Relaxed structures: CdSnAs2

The amount of In in CdSnAs2 was varied, by putting it in place of one Cd atom in cells of 32 and 16 atoms. In each cell the atoms and the lattice relaxed.

In substituting for Cd in CdSnAs2 (I-42d), 12.5% In, relaxed in PBEsol:
{"group": "I-4", "cell": {"a": 8.732, "c": 23.722}, "sites": [["As", "8g", 0.0001, 0.7473, 0.5633], ["As", "8g", 0.0006, 0.7515, 0.3115], ["As", "8g", 0.0014, 0.2493, 0.0628], ["As", "8g", 0.0014, 0.7489, 0.8132], ["Cd", "2a", 0, 0, 0], ["Cd", "2c", 0, 0.5, 0.25], ["Cd", "2d", 0, 0.5, 0.75], ["Cd", "8g", 0.2473, 0.7482, 0.1258], ["In", "2b", 0, 0, 0.5], ["Sn", "4e", 0, 0, 0.2486], ["Sn", "4f", 0, 0.5, 0.002], ["Sn", "8g", 0.2477, 0.7486, 0.3743]]}

In substituting for Cd in CdSnAs2 (I-42d), 12.5% In, relaxed in r2SCAN:
{"group": "I-4", "cell": {"a": 8.765, "c": 23.899}, "sites": [["As", "8g", 0.0017, 0.2531, 0.563], ["As", "8g", 0.0019, 0.753, 0.3116], ["As", "8g", 0.0028, 0.251, 0.0629], ["As", "8g", 0.003, 0.7505, 0.8132], ["Cd", "2a", 0, 0, 0], ["Cd", "2c", 0, 0.5, 0.25], ["Cd", "2d", 0, 0.5, 0.75], ["Cd", "8g", 0.2476, 0.7485, 0.1258], ["In", "2b", 0, 0, 0.5], ["Sn", "4e", 0, 0, 0.2487], ["Sn", "4f", 0, 0.5, 0.002], ["Sn", "8g", 0.2476, 0.7486, 0.3743]]}

In substituting for Cd in CdSnAs2 (I-42d), 25% In, relaxed in PBEsol:
16
Lattice="-3.0546 3.0554 6.0624 3.0546 -3.0554 6.0624 6.1534 6.155 0" pbc="T T T"
Cd 6.142 3.089 3.041
Sn 3.088 6.144 3.074
As 1.554 1.533 4.554
As 4.626 4.606 4.563
Cd 3.059 3.11 6.055
Sn 0.049 6.115 6.06
Sn 6.127 6.173 6.06
Cd 3.117 9.178 6.055
As 4.612 1.567 7.558
As 1.564 4.616 7.594
As 7.672 4.61 7.558
As 4.612 7.672 7.594
Sn 0.011 3.066 9.043
In 3.066 0.011 9.071
As 1.522 1.545 10.616
As 4.604 4.626 10.625

In substituting for Cd in CdSnAs2 (I-42d), 25% In, relaxed in r2SCAN:
16
Lattice="-3.0718 3.0727 6.0873 3.0718 -3.0727 6.0873 6.187 6.1887 0" pbc="T T T"
Cd 6.176 3.105 3.052
Sn 3.104 6.178 3.086
As 1.557 1.531 4.566
As 4.654 4.653 4.583
Cd 3.08 3.125 6.08
Sn 0.045 6.147 6.085
Sn 6.164 6.209 6.085
Cd 3.128 9.231 6.08
As 4.649 1.566 7.597
As 1.553 4.639 7.623
As 7.703 4.645 7.597
As 4.656 7.717 7.623
In 3.083 0.011 9.109
Sn 0.011 3.084 9.081
As 1.536 1.563 10.653
As 4.627 4.63 10.67
